Relaxed structures: Y3Pt2AgIn3

One point defect at a time was put into Y3Pt2AgIn3: In vacancy; In interstitial. The perfect cell has 27 atoms. Its lattice was held, and the atoms relaxed.

Y3Pt2AgIn3 (P31m), relaxed in r2SCAN:
{"group": "P31m", "cell": {"a": 7.745, "c": 3.817}, "sites": [["Ag", "1a", 0, 0, 0.9999], ["In", "3c", 0, 0.2662, 0.5], ["Pt", "2b", "1/3", "2/3", 0.5], ["Y", "3c", 0, 0.5879, 0]]}

Y3Pt2AgIn3 (P31m), relaxed in PBEsol:
{"group": "P31m", "cell": {"a": 7.68, "c": 3.774}, "sites": [["Ag", "1a", 0, 0, 0.9998], ["In", "3c", 0, 0.2663, 0.5], ["Pt", "2b", "1/3", "2/3", 0.5001], ["Y", "3c", 0, 0.5885, 0.0001]]}

A neutral In vacancy in Y3Pt2AgIn3 (P31m), 27-atom cell, relaxed in r2SCAN:
26
Lattice="7.7451 0 3.8172 -3.8726 6.7075 3.8172 -3.8726 -6.7075 3.8172" pbc="T T T"
Ag 0.029 -0.049 0.26
In -0.93 -1.745 2.239
In 1.976 -0.067 2.239
Ag -0.93 1.612 2.311
Y -3.317 -0.053 3.849
Y 1.704 2.847 3.849
Y -2.264 -4.047 3.935
Y 1.736 -3.006 3.854
Y 4.636 -0.063 3.935
Y -2.248 3.894 3.91
In -0.896 -1.73 5.507
In 1.947 -0.089 5.507
In -0.91 1.575 5.476
In 2.947 -5.105 5.827
Pt 0.075 -4.563 5.802
Pt 3.915 -2.346 5.802
Pt -3.851 -2.248 5.794
In -5.78 -0.069 5.818
Pt -3.869 2.149 5.796
Pt 3.872 2.212 5.794
Pt 0.074 4.425 5.796
In 2.95 4.971 5.818
Ag 0.035 -0.061 7.556
Y 1.669 -2.89 7.728
Y -3.176 -0.07 7.692
Y 1.649 2.716 7.692

A neutral In vacancy in Y3Pt2AgIn3 (P31m), 27-atom cell, relaxed in PBEsol:
26
Lattice="7.6797 0 3.7745 -3.8398 6.6508 3.7745 -3.8398 -6.6508 3.7745" pbc="T T T"
Ag 0.028 -0.049 0.251
In -0.925 -1.729 2.216
In 1.96 -0.063 2.216
Ag -0.925 1.601 2.285
Y 1.72 -2.979 3.809
Y -3.285 -0.051 3.805
Y 1.687 2.819 3.805
Y -2.255 -4.02 3.894
Y 4.609 -0.058 3.894
Y -2.234 3.87 3.865
In -0.892 -1.722 5.447
In 1.937 -0.088 5.447
In -0.903 1.564 5.406
Pt 0.071 -4.524 5.736
Pt 3.882 -2.324 5.736
Pt -3.818 -2.236 5.731
Pt -3.833 2.133 5.731
Pt 3.845 2.189 5.731
Pt 0.069 4.386 5.731
In 2.919 -5.056 5.758
In -5.724 -0.067 5.754
In 2.92 4.924 5.754
Ag 0.035 -0.061 7.472
Y 1.654 -2.864 7.643
Y -3.145 -0.07 7.606
Y 1.633 2.689 7.606

A neutral In interstitial in Y3Pt2AgIn3 (P31m), 27-atom cell, relaxed in r2SCAN:
28
Lattice="7.7451 0 3.8172 -3.8726 6.7075 3.8172 -3.8726 -6.7075 3.8172" pbc="T T T"
In 2.015 -0.238 1.374
In -0.974 1.794 1.773
In -0.878 -1.748 1.97
Pt 2.568 0.988 3.524
Y -2.369 -3.914 3.675
Y 1.739 -2.469 3.741
Y -2.351 3.825 3.734
Y -3.065 0.173 3.803
Ag -0.031 0.184 3.822
Y 1.229 3.148 3.79
Y 4.829 -0.216 3.923
In 0.077 -4.41 5.484
Pt -3.851 -2.169 5.507
In 2.925 -4.801 5.574
In -0.957 -1.678 5.605
Pt 3.952 2.263 5.609
In 2.906 4.882 5.649
In -5.577 0.054 5.693
Pt 3.967 -2.19 5.787
Pt 0.071 4.569 5.768
In 2.111 -0.055 5.901
In -1 1.887 5.859
Pt -3.801 2.285 5.864
Y -3.035 -0.08 7.455
Y 1.747 2.779 7.634
Y 1.628 -2.682 7.659
Ag 0.041 0.02 7.664
Ag -0.044 0.038 11.213

A neutral In interstitial in Y3Pt2AgIn3 (P31m), 27-atom cell, relaxed in PBEsol:
28
Lattice="7.6797 0 3.7745 -3.8398 6.6508 3.7745 -3.8398 -6.6508 3.7745" pbc="T T T"
In 1.987 -0.24 1.344
In -0.964 1.777 1.745
In -0.868 -1.731 1.959
Pt 2.557 0.991 3.473
Y -2.356 -3.895 3.639
Y 1.73 -2.421 3.708
Y 1.2 3.119 3.743
Y -2.329 3.79 3.694
Y -3.026 0.184 3.766
Ag -0.019 0.194 3.79
Y 4.796 -0.216 3.882
In 0.084 -4.371 5.384
Pt -3.822 -2.151 5.424
In 2.899 -4.749 5.502
In -0.955 -1.669 5.538
Pt 3.915 2.233 5.546
In -5.524 0.053 5.621
In 2.878 4.823 5.583
Pt 3.938 -2.164 5.737
Pt 0.068 4.535 5.714
In 2.096 -0.046 5.849
In -0.99 1.877 5.813
Pt -3.767 2.268 5.826
Y -3.007 -0.099 7.376
Y 1.595 -2.669 7.564
Ag 0.036 0.009 7.586
Y 1.736 2.754 7.558
Ag -0.05 0.033 11.066
